Relaxed structures: GeSc2Te4

The Ge and Sc atoms of GeSc2Te4 were arranged in different patterns on the sites that they share. All patterns used one cell of 14 atoms with 6 of these sites, and the atoms and the lattice relaxed.

GeSc2Te4 (Cccm), relaxed in PBE (GPAW):
{"group": "Cccm", "cell": {"a": 8.408, "b": 11.727, "c": 8.323}, "sites": [["Ge", "4a", 0, 0, 0.25], ["Sc", "4b", 0, 0.5, 0.25], ["Sc", "4f", 0.25, 0.25, 0.5], ["Te", "8h", 0, 0.2535, 0.25], ["Te", "8l", 0.2481, 0.4985, 0.5]]}

GeSc2Te4 (Cmme), unstable to distortion according to a learned potential, relaxed in PBE (GPAW):
{"group": "Cmme", "cell": {"a": 8.306, "b": 11.695, "c": 8.423}, "sites": [["Ge", "4a", 0.25, 0, 0], ["Sc", "4b", 0.25, 0, 0.5], ["Sc", "4g", 0, 0.25, 0.7546], ["Te", "4e", 0.25, 0.25, 0], ["Te", "4f", 0.25, 0.25, 0.5], ["Te", "8m", 0, 0.0008, 0.7461]]}
